Relaxed structures: V4C2PS

In V4C2PS, one C atom in 8 was replaced by B or N. All runs used one cell of 32 atoms, in which the atoms and the lattice relaxed.

V4C2PS (P-6m2), relaxed in r2SCAN (our DFT code):
{"group": "P-6m2", "cell": {"a": 3.092, "c": 10.738}, "sites": [["C", "2i", "2/3", "1/3", 0.2507], ["P", "1a", 0, 0, 0], ["S", "1d", "1/3", "2/3", 0.5], ["V", "2g", 0, 0, 0.3449], ["V", "2h", "1/3", "2/3", 0.1524]]}

V4C2PS (P-6m2), relaxed in BEEF-vdW (VASP):
{"group": "P-6m2", "cell": {"a": 3.096, "c": 10.819}, "sites": [["C", "2i", "2/3", "1/3", 0.2503], ["P", "1a", 0, 0, 0], ["S", "1d", "1/3", "2/3", 0.5], ["V", "2g", 0, 0, 0.3447], ["V", "2h", "1/3", "2/3", 0.152]]}

V4C2PS (P-6m2), relaxed in r2SCAN+D3(BJ)-ATM (our DFT code):
{"group": "P-6m2", "cell": {"a": 3.081, "c": 10.707}, "sites": [["C", "2i", "2/3", "1/3", 0.2507], ["P", "1a", 0, 0, 0], ["S", "1d", "1/3", "2/3", 0.5], ["V", "2g", 0, 0, 0.3453], ["V", "2h", "1/3", "2/3", 0.1524]]}

V4C2PS (P-6m2), relaxed in HSE06 (our DFT code):
{"group": "P-6m2", "cell": {"a": 3.071, "c": 10.602}, "sites": [["C", "2i", "2/3", "1/3", 0.2507], ["P", "1a", 0, 0, 0], ["S", "1d", "1/3", "2/3", 0.5], ["V", "2g", 0, 0, 0.3451], ["V", "2h", "1/3", "2/3", 0.1537]]}

B substituting for C in V4C2PS (P-6m2), 1 in 8, relaxed in r2SCAN (our DFT code):
{"group": "P3m1", "cell": {"a": 6.197, "c": 10.73}, "sites": [["B", "1a", 0, 0, 0.2508], ["C", "1a", 0, 0, 0.7495], ["C", "3d", 0.0002, 0.5001, 0.7491], ["C", "3d", 0.5, 0.0001, 0.2503], ["P", "1c", "2/3", "1/3", 0.9986], ["P", "3d", 0.1665, 0.3329, 0.0001], ["S", "1b", "1/3", "2/3", 0.5018], ["S", "3d", 0.3339, 0.167, 0.4998], ["V", "1b", "1/3", "2/3", 0.1515], ["V", "1b", "1/3", "2/3", 0.8469], ["V", "1c", "2/3", "1/3", 0.3452], ["V", "1c", "2/3", "1/3", 0.6556], ["V", "3d", 0.1662, 0.3324, 0.6547], ["V", "3d", 0.1723, 0.3446, 0.3483], ["V", "3d", 0.3323, 0.1662, 0.8474], ["V", "3d", 0.3412, 0.1706, 0.1504]]}

B substituting for C in V4C2PS (P-6m2), 1 in 8, relaxed in PBEsol (our DFT code):
{"group": "P3m1", "cell": {"a": 6.125, "c": 10.71}, "sites": [["B", "1a", 0, 0, 0.2513], ["C", "1a", 0, 0, 0.7494], ["C", "3d", 0, 0.5, 0.2504], ["C", "3d", 0.0001, 0.5001, 0.749], ["P", "1c", "2/3", "1/3", 0.9985], ["P", "3d", 0.1664, 0.3328, 0.0001], ["S", "1b", "1/3", "2/3", 0.5021], ["S", "3d", 0.3339, 0.1669, 0.4996], ["V", "1b", "1/3", "2/3", 0.1521], ["V", "1b", "1/3", "2/3", 0.8464], ["V", "1c", "2/3", "1/3", 0.3467], ["V", "1c", "2/3", "1/3", 0.654], ["V", "3d", 0.1661, 0.3323, 0.6532], ["V", "3d", 0.1727, 0.3453, 0.3498], ["V", "3d", 0.3323, 0.1661, 0.8468], ["V", "3d", 0.3418, 0.1709, 0.1509]]}

B substituting for C in V4C2PS (P-6m2), 1 in 8, relaxed in BEEF-vdW (VASP):
{"group": "P3m1", "cell": {"a": 6.208, "c": 10.805}, "sites": [["B", "1a", 0, 0, 0.2505], ["C", "1a", 0, 0, 0.7499], ["C", "3d", 0.0002, 0.5001, 0.7495], ["C", "3d", 0.5, 0, 0.2499], ["P", "1c", "2/3", "1/3", 0.9984], ["P", "3d", 0.1664, 0.3327, 0.0002], ["S", "1b", "1/3", "2/3", 0.5019], ["S", "3d", 0.334, 0.167, 0.4997], ["V", "1b", "1/3", "2/3", 0.151], ["V", "1b", "1/3", "2/3", 0.8475], ["V", "1c", "2/3", "1/3", 0.3449], ["V", "1c", "2/3", "1/3", 0.6557], ["V", "3d", 0.1661, 0.3323, 0.6549], ["V", "3d", 0.1724, 0.3447, 0.3481], ["V", "3d", 0.3324, 0.1662, 0.8479], ["V", "3d", 0.3412, 0.1706, 0.15]]}

B substituting for C in V4C2PS (P-6m2), 1 in 8, relaxed in r2SCAN+D3(BJ)-ATM (our DFT code):
{"group": "P3m1", "cell": {"a": 6.174, "c": 10.703}, "sites": [["B", "1a", 0, 0, 0.2508], ["C", "1a", 0, 0, 0.7495], ["C", "3d", 0.0001, 0.5001, 0.7491], ["C", "3d", 0.5, 0.0001, 0.2503], ["P", "1c", "2/3", "1/3", 0.9986], ["P", "3d", 0.1665, 0.333, 0.0001], ["S", "1b", "1/3", "2/3", 0.5019], ["S", "3d", 0.3339, 0.1669, 0.4997], ["V", "1b", "1/3", "2/3", 0.1515], ["V", "1b", "1/3", "2/3", 0.847], ["V", "1c", "2/3", "1/3", 0.3457], ["V", "1c", "2/3", "1/3", 0.6551], ["V", "3d", 0.1661, 0.3323, 0.6542], ["V", "3d", 0.1722, 0.3443, 0.3487], ["V", "3d", 0.3323, 0.1662, 0.8476], ["V", "3d", 0.3411, 0.1706, 0.1503]]}

B substituting for C in V4C2PS (P-6m2), 1 in 8, relaxed in HSE06 (our DFT code):
{"group": "P3m1", "cell": {"a": 6.147, "c": 10.618}, "sites": [["B", "1a", 0, 0, 0.2522], ["C", "1a", 0, 0, 0.75], ["C", "3d", 0, 0.5, 0.7491], ["C", "3d", 0.5001, 0.0003, 0.2499], ["P", "1c", "2/3", "1/3", 0.9987], ["P", "3d", 0.1665, 0.333, 0.0002], ["S", "1b", "1/3", "2/3", 0.503], ["S", "3d", 0.3337, 0.1668, 0.4995], ["V", "1b", "1/3", "2/3", 0.1519], ["V", "1b", "1/3", "2/3", 0.8453], ["V", "1c", "2/3", "1/3", 0.3458], ["V", "1c", "2/3", "1/3", 0.6558], ["V", "3d", 0.1658, 0.3317, 0.6544], ["V", "3d", 0.1748, 0.3496, 0.3488], ["V", "3d", 0.3318, 0.1659, 0.8462], ["V", "3d", 0.3425, 0.1713, 0.1509]]}

N substituting for C in V4C2PS (P-6m2), 1 in 8, relaxed in r2SCAN (our DFT code):
{"group": "P3m1", "cell": {"a": 6.183, "c": 10.731}, "sites": [["C", "1a", 0, 0, 0.7494], ["C", "3d", 0.0001, 0.5, 0.7494], ["C", "3d", 0.5001, 0.0002, 0.2506], ["N", "1a", 0, 0, 0.2529], ["P", "1c", "2/3", "1/3", 0.001], ["P", "3d", 0.1665, 0.333, 0.0002], ["S", "1b", "1/3", "2/3", 0.4986], ["S", "3d", 0.3327, 0.1663, 0.5001], ["V", "1b", "1/3", "2/3", 0.1514], ["V", "1b", "1/3", "2/3", 0.8476], ["V", "1c", "2/3", "1/3", 0.3456], ["V", "1c", "2/3", "1/3", 0.6553], ["V", "3d", 0.1665, 0.333, 0.6555], ["V", "3d", 0.167, 0.334, 0.3427], ["V", "3d", 0.3334, 0.1667, 0.8477], ["V", "3d", 0.3342, 0.1671, 0.1533]]}

N substituting for C in V4C2PS (P-6m2), 1 in 8, relaxed in PBEsol (our DFT code):
{"group": "P3m1", "cell": {"a": 6.097, "c": 10.754}, "sites": [["C", "1a", 0, 0, 0.7492], ["C", "3d", 0.0001, 0.5001, 0.7494], ["C", "3d", 0.5, 0.0001, 0.2508], ["N", "1a", 0, 0, 0.2518], ["P", "1c", "2/3", "1/3", 0.0009], ["P", "3d", 0.1663, 0.3327, 0.0001], ["S", "1b", "1/3", "2/3", 0.4989], ["S", "3d", 0.3327, 0.1663, 0.5002], ["V", "1b", "1/3", "2/3", 0.1526], ["V", "1b", "1/3", "2/3", 0.847], ["V", "1c", "2/3", "1/3", 0.347], ["V", "1c", "2/3", "1/3", 0.6534], ["V", "3d", 0.1659, 0.3319, 0.3446], ["V", "3d", 0.1667, 0.3334, 0.6537], ["V", "3d", 0.3325, 0.1663, 0.1543], ["V", "3d", 0.3335, 0.1667, 0.8467]]}

N substituting for C in V4C2PS (P-6m2), 1 in 8, relaxed in BEEF-vdW (VASP):
{"group": "P3m1", "cell": {"a": 6.191, "c": 10.823}, "sites": [["C", "1a", 0, 0, 0.7498], ["C", "3d", 0.0001, 0.5001, 0.7497], ["C", "3d", 0.5001, 0.0002, 0.2502], ["N", "1a", 0, 0, 0.2526], ["P", "1c", "2/3", "1/3", 0.0009], ["P", "3d", 0.1665, 0.333, 0.0001], ["S", "1b", "1/3", "2/3", 0.4987], ["S", "3d", 0.3328, 0.1664, 0.5002], ["V", "1b", "1/3", "2/3", 0.1511], ["V", "1b", "1/3", "2/3", 0.8479], ["V", "1c", "2/3", "1/3", 0.3455], ["V", "1c", "2/3", "1/3", 0.6552], ["V", "3d", 0.1665, 0.333, 0.6555], ["V", "3d", 0.1672, 0.3344, 0.3429], ["V", "3d", 0.3336, 0.1668, 0.8479], ["V", "3d", 0.3339, 0.167, 0.1529]]}

N substituting for C in V4C2PS (P-6m2), 1 in 8, relaxed in r2SCAN+D3(BJ)-ATM (our DFT code):
{"group": "P3m1", "cell": {"a": 6.161, "c": 10.704}, "sites": [["C", "1a", 0, 0, 0.7494], ["C", "3d", 0.0001, 0.5001, 0.7494], ["C", "3d", 0.5001, 0.0002, 0.2505], ["N", "1a", 0, 0, 0.253], ["P", "1c", "2/3", "1/3", 0.0009], ["P", "3d", 0.1663, 0.3326, 0.0002], ["S", "1b", "1/3", "2/3", 0.4988], ["S", "3d", 0.3327, 0.1664, 0.5001], ["V", "1b", "1/3", "2/3", 0.1512], ["V", "1b", "1/3", "2/3", 0.8478], ["V", "1c", "2/3", "1/3", 0.3459], ["V", "1c", "2/3", "1/3", 0.6548], ["V", "3d", 0.1665, 0.333, 0.6551], ["V", "3d", 0.1669, 0.3339, 0.3431], ["V", "3d", 0.3334, 0.1667, 0.8477], ["V", "3d", 0.3338, 0.1669, 0.1533]]}

N substituting for C in V4C2PS (P-6m2), 1 in 8, relaxed in HSE06 (our DFT code):
{"group": "P3m1", "cell": {"a": 6.146, "c": 10.588}, "sites": [["C", "1a", 0, 0, 0.7494], ["C", "3d", 0.0001, 0.5, 0.7493], ["C", "3d", 0.5001, 0.0003, 0.2503], ["N", "1a", 0, 0, 0.2535], ["P", "1c", "2/3", "1/3", 0.0009], ["P", "3d", 0.1665, 0.3329, 0.0002], ["S", "1b", "1/3", "2/3", 0.4985], ["S", "3d", 0.3329, 0.1664, 0.4999], ["V", "1b", "1/3", "2/3", 0.1526], ["V", "1b", "1/3", "2/3", 0.8461], ["V", "1c", "2/3", "1/3", 0.3457], ["V", "1c", "2/3", "1/3", 0.655], ["V", "3d", 0.1664, 0.3328, 0.6553], ["V", "3d", 0.1673, 0.3345, 0.3428], ["V", "3d", 0.3335, 0.1667, 0.1551], ["V", "3d", 0.3337, 0.1668, 0.8465]]}
